Relaxed structures from a DFT study of O on Sb's site in InSb (F-43m)

They can include metastable forms and reference structures, such as a clean host or a free molecule. Learned potentials proposed many of the starting structures, and made any amorphous part.

A periodic cell (In27OSb26, charge -1), relaxed in DD-RSH-CAM:
54
Lattice="9.7811 0 -9.7811 0 9.7811 -9.7811 9.7811 9.7811 0" pbc="T T T"
In 10.057 10.031 -19.28
In 12.738 12.661 -19.293
O 11.385 11.327 -17.95
Sb 14.57 14.583 -18.045
Sb 18 18.01 -17.933
In 12.728 10.03 -16.617
In 10.046 12.668 -16.602
In 9.761 6.521 -16.282
In 6.522 9.774 -16.272
In 16.237 13.061 -16.335
In 13.026 16.219 -16.323
Sb 11.412 8.231 -14.75
Sb 14.573 11.372 -14.779
Sb 11.304 14.588 -14.777
Sb 8.198 11.444 -14.727
Sb 17.914 14.636 -14.677
Sb 14.643 17.89 -14.699
In 13.025 6.549 -13.061
In 9.752 9.776 -13.053
In 13.019 13.063 -13.117
In 9.796 3.293 -12.992
In 3.292 9.775 -13.036
In 16.298 9.842 -13.047
In 16.298 16.294 -13.048
Sb 8.166 8.114 -11.402
Sb 14.674 8.174 -11.424
Sb 4.84 11.448 -11.364
Sb 11.413 11.416 -11.44
Sb 14.666 14.64 -11.431
Sb 8.16 14.687 -11.409
Sb 11.5 4.815 -11.324
Sb 18.013 11.392 -11.328
Sb 11.406 18.013 -11.341
In 6.564 3.292 -9.768
In 9.79 6.455 -9.774
In 16.313 6.55 -9.773
In 6.514 9.777 -9.816
In 13.03 9.79 -9.779
In 9.789 13.032 -9.783
In 13.059 16.305 -9.804
Sb 11.41 8.135 -8.154
Sb 4.814 8.235 -8.157
Sb 8.133 11.415 -8.158
Sb 14.688 11.412 -8.158
Sb 11.408 14.686 -8.156
Sb 8.236 4.814 -8.067
In 6.499 6.551 -6.54
In 9.787 9.79 -6.532
In 13.027 13.023 -6.534
Sb 4.871 4.902 -4.912
Sb 8.139 8.174 -4.892
Sb 11.405 11.412 -4.871
In 6.517 3.286 -3.269
In 9.795 6.553 -3.255

A periodic cell (In27OSb26, net moment 1 μB), relaxed in DD-RSH-CAM:
54
Lattice="9.7811 0 -9.7811 0 9.7811 -9.7811 9.7811 9.7811 0" pbc="T T T"
In 10.056 10.031 -19.286
In 12.757 12.697 -19.297
Sb 14.58 14.589 -18.003
O 11.393 11.342 -17.946
Sb 18.006 18.008 -17.925
In 12.743 10.03 -16.603
In 10.038 12.7 -16.593
In 16.26 13.055 -16.324
In 13.023 16.244 -16.318
In 19.546 16.289 -16.29
In 16.291 19.551 -16.286
Sb 11.401 8.225 -14.756
Sb 14.576 11.395 -14.772
Sb 11.333 14.591 -14.768
Sb 8.199 11.421 -14.736
Sb 17.918 14.645 -14.674
Sb 14.651 17.895 -14.692
In 13.044 6.545 -13.055
In 13.018 13.057 -13.095
In 9.794 3.282 -13.013
In 3.282 9.769 -13.046
In 9.757 9.77 -13.049
In 16.298 9.812 -13.048
In 16.297 16.292 -13.049
Sb 8.157 8.119 -11.409
Sb 14.663 8.18 -11.412
Sb 4.833 11.422 -11.359
Sb 11.405 11.415 -11.439
Sb 14.666 14.646 -11.432
Sb 8.158 14.68 -11.405
Sb 11.471 4.814 -11.334
Sb 18.014 11.406 -11.331
Sb 11.416 18.008 -11.339
In 6.544 3.279 -9.777
In 9.79 6.474 -9.781
In 16.304 6.546 -9.787
In 6.524 9.772 -9.806
In 13.021 9.799 -9.775
In 9.787 13.029 -9.781
In 13.053 16.29 -9.801
Sb 11.407 8.138 -8.157
Sb 4.808 8.228 -8.168
Sb 8.133 11.415 -8.157
Sb 14.683 11.413 -8.158
Sb 11.407 14.679 -8.158
Sb 8.226 4.814 -8.106
In 6.51 6.545 -6.528
In 9.793 9.798 -6.538
In 13.028 13.025 -6.535
Sb 4.873 4.897 -4.913
Sb 8.15 8.178 -4.904
Sb 11.41 11.413 -4.876
In 6.516 3.289 -3.267
In 9.773 6.547 -3.259

A periodic cell (In27OSb26, charge -3), relaxed in DD-RSH-CAM:
54
Lattice="9.7811 0 -9.7811 0 9.7811 -9.7811 9.7811 9.7811 0" pbc="T T T"
In 10.186 9.897 -19.172
In 12.84 13.141 -19.249
Sb 14.744 14.679 -17.851
Sb 17.989 17.9 -17.95
O 11.679 12.452 -17.664
In 12.248 10.382 -17.087
In 10.096 13.142 -16.5
In 6.623 9.758 -16.294
In 9.781 6.527 -16.188
In 16.196 12.865 -16.196
In 13.117 16.323 -16.227
Sb 14.384 11.046 -14.962
Sb 11.534 8.3 -14.815
Sb 8.307 11.488 -14.783
Sb 17.932 14.533 -14.65
Sb 11.496 14.68 -14.597
Sb 14.751 17.967 -14.598
In 12.96 6.55 -13.09
In 9.81 9.73 -13.11
In 16.241 9.908 -13.104
In 13.151 12.866 -13.148
In 6.509 12.964 -13.051
In 16.325 16.195 -13.02
In 9.789 16.308 -13.024
In 3.276 9.753 -12.94
In 19.511 12.908 -12.926
Sb 14.68 8.128 -11.456
Sb 11.385 4.854 -11.387
Sb 8.122 8.167 -11.436
Sb 11.415 11.387 -11.421
Sb 14.696 14.533 -11.41
Sb 8.141 14.635 -11.421
Sb 11.407 17.889 -11.356
Sb 18.074 11.114 -11.271
Sb 4.78 11.486 -11.252
In 3.384 6.526 -9.774
In 9.757 6.532 -9.803
In 13.065 9.749 -9.787
In 16.422 12.909 -9.832
In 9.812 13.044 -9.755
In 6.536 16.31 -9.778
In 6.455 9.734 -9.744
Sb 8.175 4.855 -8.171
Sb 11.435 8.114 -8.13
Sb 8.149 11.389 -8.145
Sb 14.708 11.379 -8.135
Sb 11.434 14.703 -8.129
Sb 4.747 8.31 -8.016
In 6.472 6.553 -6.594
In 3.269 3.248 -6.513
In 9.782 9.749 -6.496
Sb 4.9 4.893 -4.878
Sb 8.113 8.13 -4.88
Sb 11.433 11.377 -4.851

A periodic cell (In27OSb26, charge -2, net moment 1 μB), relaxed in DD-RSH-CAM:
54
Lattice="9.7811 0 -9.7811 0 9.7811 -9.7811 9.7811 9.7811 0" pbc="T T T"
In 16.314 16.309 -19.537
In 12.756 12.928 -19.29
In 10.29 10.083 -19.056
Sb 18.001 17.99 -17.976
O 11.416 11.916 -17.932
Sb 14.63 14.613 -17.94
In 12.504 10.105 -16.84
In 10.056 12.927 -16.592
In 9.732 6.528 -16.261
In 6.557 9.754 -16.307
In 16.211 12.949 -16.261
In 13.058 16.284 -16.287
Sb 14.5 11.185 -14.85
Sb 11.451 8.217 -14.764
Sb 8.252 11.456 -14.789
Sb 11.405 14.613 -14.716
Sb 17.913 14.575 -14.672
Sb 14.688 17.928 -14.657
In 13.004 6.527 -13.07
In 9.773 9.751 -13.097
In 13.087 12.949 -13.139
In 3.259 9.751 -13.002
In 16.298 9.841 -13.048
In 6.516 12.995 -13.049
In 19.507 12.957 -12.964
In 16.296 16.23 -13.049
In 9.812 16.308 -13.031
Sb 11.404 4.836 -11.382
Sb 8.121 8.148 -11.443
Sb 14.673 8.134 -11.429
Sb 11.4 11.398 -11.442
Sb 14.672 14.575 -11.433
Sb 8.142 14.66 -11.423
Sb 18.086 11.201 -11.255
Sb 4.78 11.456 -11.31
Sb 11.371 17.986 -11.341
In 3.306 6.528 -9.829
In 9.754 6.509 -9.809
In 6.472 9.753 -9.788
In 13.039 9.772 -9.793
In 9.791 13.039 -9.778
In 16.376 12.957 -9.836
Sb 8.182 4.834 -8.16
Sb 11.406 8.128 -8.157
Sb 8.13 11.4 -8.164
Sb 14.682 11.4 -8.154
Sb 11.405 14.709 -8.159
Sb 4.803 8.221 -8.111
In 6.495 6.527 -6.557
In 9.774 9.772 -6.522
In 13.02 13.038 -6.541
Sb 4.886 4.873 -4.897
Sb 8.138 8.134 -4.889
Sb 11.411 11.399 -4.875
